Tetragonal LaCr2Si2 from first principles

This crystal was modelled from SmCr2Si2 (I4/mmm) by replacing Sm by La.

PBEsol: plane-wave DFT (VASP), gave the structure
HSE06: hybrid DFT (VASP), at the PBEsol geometry
r2SCAN+SOC: meta-GGA DFT (VASP), at the PBEsol geometry
MACE-MPA-0: machine-learned potential, relaxed for itself

Computing times, on virtual CPUs of a shared Intel Xeon server
Method | k-points | One run
PBEsol (VASP) | 10×10×10 | not given
r2SCAN+SOC (VASP) | 10×10×10 | not given
TASK (VASP) | 10×10×10 | not given
HSE06 (VASP) | 8×8×8 | not given
MACE-MPA-0 | n/a | under 1 s on 1 CPU
PBEsol+DMFT (w2dynamics) | 12×12×12 | 11 min on 8 CPUs
One run is the wall time to compute the 5-atom cell from scratch, at fixed geometry with those k-points, plus any analysis of its bands, orbitals and charges, which differs between methods. HSE06 (VASP) takes its exact exchange from every second k-point along each axis. DMFT's k-points and times are for primitive cells, which can have fewer atoms, and one run covers its bands and all the iterations of its loop.

HSE06 tends to make a metal's bands too wide and its moments too large, so a GGA is often nearer to measurement. The density of states is a broadened average over interpolated bands, and can be 20% or more from the value at the Fermi level itself. Bulk LaCr2Si2 was computed with parallel spins. At its relaxed geometry under PBEsol, the lower of two antiparallel starts ends about 175 meV per magnetic atom lower, so the moment, gap and stability given are not the ground state's.

The crystal is tetragonal (I4/mmm). Its primitive cell in JSON:
{"lattice_angstrom": [[-4.1088, 0.0, 0.0], [0.0, 4.1088, 0.0], [2.0544, -2.0544, -5.1501]], "species": ["Si", "Si", "Cr", "Cr", "La"], "fractional": [[0.6278, 0.6278, 0.2557], [0.3722, 0.3722, 0.7443], [0.75, 0.25, 0.5], [0.25, 0.75, 0.5], [0.0, 0.0, 0.0]]}

At 0 K, MACE-MPA-0 finds it unstable against strain.

Formation energy (eV/atom): PBEsol gives −0.326, MACE-MPA-0 gives −0.354
Spin moment per atom (μB): PBEsol gives 0.82, HSE06 gives 1.27, r2SCAN+SOC gives 1.14
Volume per atom (Å³): PBEsol gives 17.39, MACE-MPA-0 gives 17.97
Density of states at E_F (states/eV per atom): PBEsol gives 1.08, HSE06 gives 0.28, r2SCAN+SOC gives 0.51

It has no band gap in PBEsol, and the states at the Fermi level are mainly Cr d. It has none in HSE06 either. Dynamical mean-field theory (PBEsol+DMFT in w2dynamics; U = 4.5 eV and J = 0.7 eV on Cr d; no 4f states) describes the paramagnet at 600 K. Such results depend on U and J. The paramagnet is a bad metal, in which d electrons of Cr scatter too strongly to form quasiparticles, so it has no mass enhancement. It has unscreened d moments of up to 2.3 μB.